Relaxed structures: La12PdAuIn4

Biaxial strain was applied to La12PdAuIn4 in the (0001) plane. Positive strain is tensile. The atoms and the rest of the lattice relaxed, so that the only stress is the imposed one.

La12PdAuIn4 (P-62m), unstable to distortion according to a learned potential, relaxed in BEEF-vdW (VASP):
{"group": "P-62m", "cell": {"a": 9.235, "c": 7.945}, "sites": [["Au", "1a", 0, 0, 0], ["In", "4h", "1/3", "2/3", 0.2398], ["La", "3f", 0, 0.389, 0], ["La", "3g", 0, 0.4051, 0.5], ["La", "6i", 0, 0.7429, 0.2612], ["Pd", "1b", 0, 0, 0.5]]}

La12PdAuIn4 (P-62m), -0.75% biaxial strain in the (0001) plane, relaxed in r2SCAN (our DFT code):
{"group": "P-62m", "cell": {"a": 9.025, "c": 8.138}, "sites": [["Au", "1a", 0, 0, 0], ["In", "4h", "1/3", "2/3", 0.2294], ["La", "3f", 0, 0.3765, 0], ["La", "3g", 0, 0.4168, 0.5], ["La", "6i", 0, 0.747, 0.2673], ["Pd", "1b", 0, 0, 0.5]]}

La12PdAuIn4 (P-62m), -0.75% biaxial strain in the (0001) plane, relaxed in PBEsol (our DFT code):
{"group": "P-62m", "cell": {"a": 8.96, "c": 7.759}, "sites": [["Au", "1a", 0, 0, 0], ["In", "4h", "1/3", "2/3", 0.2338], ["La", "3f", 0, 0.3811, 0], ["La", "3g", 0, 0.4077, 0.5], ["La", "6i", 0, 0.7438, 0.264], ["Pd", "1b", 0, 0, 0.5]]}

La12PdAuIn4 (P-62m), -0.75% biaxial strain in the (0001) plane, relaxed in BEEF-vdW (VASP):
{"group": "P-62m", "cell": {"a": 9.19, "c": 8.001}, "sites": [["Au", "1a", 0, 0, 0], ["In", "4h", "1/3", "2/3", 0.24], ["La", "3f", 0, 0.3893, 0], ["La", "3g", 0, 0.4055, 0.5], ["La", "6i", 0, 0.7435, 0.2614], ["Pd", "1b", 0, 0, 0.5]]}

La12PdAuIn4 (P-62m), -0.75% biaxial strain in the (0001) plane, relaxed in HSE06 (our DFT code):
{"group": "P-62m", "cell": {"a": 9.062, "c": 8.144}, "sites": [["Au", "1a", 0, 0, 0], ["In", "4h", "1/3", "2/3", 0.2301], ["La", "3f", 0, 0.3779, 0], ["La", "3g", 0, 0.4163, 0.5], ["La", "6i", 0, 0.7474, 0.2667], ["Pd", "1b", 0, 0, 0.5]]}

La12PdAuIn4 (P-62m), -1.5% biaxial strain in the (0001) plane, relaxed in r2SCAN (our DFT code):
{"group": "P-62m", "cell": {"a": 8.957, "c": 8.236}, "sites": [["Au", "1a", 0, 0, 0], ["In", "4h", "1/3", "2/3", 0.2302], ["La", "3f", 0, 0.3762, 0], ["La", "3g", 0, 0.4175, 0.5], ["La", "6i", 0, 0.7467, 0.2683], ["Pd", "1b", 0, 0, 0.5]]}

La12PdAuIn4 (P-62m), -1.5% biaxial strain in the (0001) plane, relaxed in PBEsol (our DFT code):
{"group": "P-62m", "cell": {"a": 8.892, "c": 7.855}, "sites": [["Au", "1a", 0, 0, 0], ["In", "4h", "1/3", "2/3", 0.2336], ["La", "3f", 0, 0.3806, 0], ["La", "3g", 0, 0.4091, 0.5], ["La", "6i", 0, 0.7444, 0.265], ["Pd", "1b", 0, 0, 0.5]]}

La12PdAuIn4 (P-62m), -1.5% biaxial strain in the (0001) plane, relaxed in BEEF-vdW (VASP):
{"group": "P-62m", "cell": {"a": 9.12, "c": 8.09}, "sites": [["Au", "1a", 0, 0, 0], ["In", "4h", "1/3", "2/3", 0.2403], ["La", "3f", 0, 0.3896, 0], ["La", "3g", 0, 0.4063, 0.5], ["La", "6i", 0, 0.7442, 0.2618], ["Pd", "1b", 0, 0, 0.5]]}

La12PdAuIn4 (P-62m), -1.5% biaxial strain in the (0001) plane, relaxed in HSE06 (our DFT code):
{"group": "P-62m", "cell": {"a": 8.993, "c": 8.219}, "sites": [["Au", "1a", 0, 0, 0], ["In", "4h", "1/3", "2/3", 0.2297], ["La", "3f", 0, 0.3762, 0], ["La", "3g", 0, 0.4173, 0.5], ["La", "6i", 0, 0.7468, 0.2678], ["Pd", "1b", 0, 0, 0.5]]}

La12PdAuIn4 (P-62m), -2.25% biaxial strain in the (0001) plane, relaxed in r2SCAN (our DFT code):
{"group": "P-62m", "cell": {"a": 8.889, "c": 8.356}, "sites": [["Au", "1a", 0, 0, 0], ["In", "4h", "1/3", "2/3", 0.232], ["La", "3f", 0, 0.3767, 0], ["La", "3g", 0, 0.4184, 0.5], ["La", "6i", 0, 0.7465, 0.269], ["Pd", "1b", 0, 0, 0.5]]}

La12PdAuIn4 (P-62m), -2.25% biaxial strain in the (0001) plane, relaxed in PBEsol (our DFT code):
{"group": "P-62m", "cell": {"a": 8.825, "c": 7.957}, "sites": [["Au", "1a", 0, 0, 0], ["In", "4h", "1/3", "2/3", 0.234], ["La", "3f", 0, 0.3805, 0], ["La", "3g", 0, 0.4104, 0.5], ["La", "6i", 0, 0.7448, 0.2659], ["Pd", "1b", 0, 0, 0.5]]}

La12PdAuIn4 (P-62m), -2.25% biaxial strain in the (0001) plane, relaxed in BEEF-vdW (VASP):
{"group": "P-62m", "cell": {"a": 9.051, "c": 8.188}, "sites": [["Au", "1a", 0, 0, 0], ["In", "4h", "1/3", "2/3", 0.2402], ["La", "3f", 0, 0.3896, 0], ["La", "3g", 0, 0.4077, 0.5], ["La", "6i", 0, 0.7448, 0.2619], ["Pd", "1b", 0, 0, 0.5]]}

La12PdAuIn4 (P-62m), -2.25% biaxial strain in the (0001) plane, relaxed in HSE06 (our DFT code):
{"group": "P-62m", "cell": {"a": 8.925, "c": 8.316}, "sites": [["Au", "1a", 0, 0, 0], ["In", "4h", "1/3", "2/3", 0.23], ["La", "3f", 0, 0.375, 0], ["La", "3g", 0, 0.4185, 0.5], ["La", "6i", 0, 0.7461, 0.2689], ["Pd", "1b", 0, 0, 0.5]]}

La12PdAuIn4 (P-62m), -2.25% biaxial strain in the (0001) plane, other dimensions held, relaxed in r2SCAN (our DFT code):
{"group": "P-62m", "cell": {"a": 8.889, "c": 8.059}, "sites": [["Au", "1a", 0, 0, 0], ["In", "4h", "1/3", "2/3", 0.2276], ["La", "3f", 0, 0.3729, 0], ["La", "3g", 0, 0.4166, 0.5], ["La", "6i", 0, 0.7441, 0.2683], ["Pd", "1b", 0, 0, 0.5]]}

La12PdAuIn4 (P-62m), -2.25% biaxial strain in the (0001) plane, other dimensions held, relaxed in PBEsol (our DFT code):
{"group": "P-62m", "cell": {"a": 8.825, "c": 7.666}, "sites": [["Au", "1a", 0, 0, 0], ["In", "4h", "1/3", "2/3", 0.2319], ["La", "3f", 0, 0.3772, 0], ["La", "3g", 0, 0.407, 0.5], ["La", "6i", 0, 0.7409, 0.2651], ["Pd", "1b", 0, 0, 0.5]]}

La12PdAuIn4 (P-62m), -2.25% biaxial strain in the (0001) plane, other dimensions held, relaxed in BEEF-vdW (VASP):
{"group": "P-62m", "cell": {"a": 9.051, "c": 7.903}, "sites": [["Au", "1a", 0, 0, 0], ["In", "4h", "1/3", "2/3", 0.2379], ["La", "3f", 0, 0.3842, 0], ["La", "3g", 0, 0.4048, 0.5], ["La", "6i", 0, 0.7408, 0.2623], ["Pd", "1b", 0, 0, 0.5]]}

La12PdAuIn4 (P-62m), -2.25% biaxial strain in the (0001) plane, other dimensions held, relaxed in HSE06 (our DFT code):
{"group": "P-62m", "cell": {"a": 8.925, "c": 8.072}, "sites": [["Au", "1a", 0, 0, 0], ["In", "4h", "1/3", "2/3", 0.2275], ["La", "3f", 0, 0.3732, 0], ["La", "3g", 0, 0.4171, 0.5], ["La", "6i", 0, 0.7446, 0.2676], ["Pd", "1b", 0, 0, 0.5]]}
